Computed properties of Ti6AgAu (F4132)

This crystal was derived from Ti3Au (Pm-3n) by making a 2 + 2 superlattice of Au and Ag (111) planes.

Structure relaxed by r2SCAN in the program VASP. Also run on that structure: the hybrid HSE06 (VASP). Relaxed separately: PBEsol (VASP) and the machine-learned potential PET-OMAD-S.

Computing times, on virtual CPUs of a shared Intel Xeon server
Method | k-points | One run
r2SCAN (VASP) | 6×6×6 | 4.4 min on 4 CPUs
PBEsol (VASP) | 6×6×6 | 3.3 min on 2 CPUs
rSCAN (VASP) | 6×6×6 | 8.3 min on 2 CPUs
HSE06 (VASP) | 6×6×6 | 1.8 h on 16 CPUs
PET-OMAD-S | n/a | under 1 s on 1 CPU
One run is the wall time to compute the 16-atom cell from scratch, at fixed geometry with those k-points, plus any analysis of its bands, orbitals and charges, which differs between methods. HSE06 (VASP) takes its exact exchange from every second k-point along each axis.

HSE06 tends to make a metal's bands too wide and its moments too large, so a GGA is often nearer to measurement. The density of states is a broadened average over interpolated bands, and can be 20% or more from the value at the Fermi level itself.

The crystal is cubic (F4132). Its primitive cell in extended XYZ format, in Å:
16
Lattice="7.2169 0 0 -3.6084 6.25 0 3.6084 -2.0833 5.8926" pbc="T T T"
Ti 0.91 1.558 2.223
Ti 4.502 3.651 5.142
Ti 2.715 0.535 0.737
Ti 6.306 2.59 3.683
Ti 5.396 2.083 0.737
Ti 1.821 4.167 3.683
Ti 5.413 0.01 2.223
Ti 1.804 2.074 5.142
Ti 2.715 3.631 0.737
Ti 2.698 -0.506 3.683
Ti 4.502 4.683 2.223
Ti 4.519 0.526 5.142
Ag 0 0 0
Ag 0 4.167 1.473
Au 3.608 2.083 2.946
Au 7.217 0 4.419

At 0 K, PET-OMAD-S finds no imaginary vibration at the zone centre.

Property | r2SCAN | HSE06 | PBEsol | PET-OMAD-S
Formation energy (eV/atom) | −0.190 | n/a | −0.223 | −0.211
Volume per atom (Å³) | 16.61 | n/a | 16.09 | 16.13
Bulk modulus (GPa) | n/a | n/a | n/a | 126
Density of states within 0.4 eV of E_F (states/eV per atom) | 1.07 | 0.68 | 1.15 | n/a

It has no band gap in r2SCAN, and the states at the Fermi level are mainly Ti d. It has none in HSE06 either. The force field EAM disagrees on the volume per atom, giving 18.39 Å³.